TaW2Mo5 (P42/mmc)

This crystal was modelled from NbW2Mo5 (I4/mmm) by replacing Nb by Ta, then rearranging the Ta and W atoms into a pattern of space group P42/mmc.

Our DFT code relaxed the cell in r2SCAN, with our DFT code's soft PAW datasets, plane waves to 500 eV, Gaussian smearing of 0.1 eV. That geometry also served for the hybrid HSE06 (our DFT code). A copy was also relaxed with PBEsol (Quantum ESPRESSO) and the machine-learned potential PET-OMat-S.

Computing times, on virtual CPUs of a shared AMD EPYC server
Method | k-points | One run
r2SCAN (our DFT code) | 5×5×5 | 70 s on 1 CPU
r2SCAN (GPAW) | 5×5×5 | not given
PBEsol (Quantum ESPRESSO) | 5×5×5 | not given
TPSS (VASP) | 5×5×5 | not given
MS1 (VASP) | 5×5×5 | not given
HSE06 (our DFT code) | 5×5×5 | 47 s on 8 CPUs
PET-OMat-S | n/a | under 1 s on 1 CPU
PBEsol+DMFT (w2dynamics) | 6×6×6 | not given
One run is the wall time to compute the 16-atom cell from scratch, at fixed geometry with those k-points, plus any analysis of its bands, orbitals and charges, which differs between methods. DMFT's k-points and times are for primitive cells, which can have fewer atoms, and one run covers its bands and all the iterations of its loop.

HSE06 tends to make a metal's bands too wide and its moments too large, so a GGA is often nearer to measurement. The density of states is a broadened average over interpolated bands, and can be 20% or more from the value at the Fermi level itself.

{"space_group": "P42/mmc (No. 131)", "abc_angstrom": [6.341, 6.341, 6.341], "angles": [90, 90, 90], "sites": [["Ta", "2a", 0, 0, 0], ["W", "2b", 0.5, 0.5, 0], ["Mo", "2d", 0.5, 0, 0], ["Mo", "8n", 0.2524, 0.2524, 0.25], ["W", "2c", 0, 0.5, 0]]}

Property | Method and value
Formation energy (eV/atom) | r2SCAN gives −0.077, PBEsol gives −0.077, PET-OMat-S gives −0.074
Volume per atom (Å³) | r2SCAN gives 15.94, PBEsol gives 15.61, PET-OMat-S gives 16.15
Bulk modulus (GPa) | PET-OMat-S gives 256
Density of states within 0.4 eV of E_F (states/eV per atom) | r2SCAN gives 0.46, HSE06 gives 0.37, PBEsol gives 0.49

It has no band gap in r2SCAN, and the states at the Fermi level are mainly Mo d. It has none in HSE06 either. Dynamical mean-field theory (PBEsol+DMFT in w2dynamics; U = 3.2 eV and J = 0.53 eV on Mo d) describes the paramagnet at 600 K. Such results depend on U and J. The paramagnet is a Fermi liquid. It has a mass enhancement of 1.1 and no large unscreened d moment.

At 0 K, PET-OMat-S finds no imaginary vibration at the zone centre.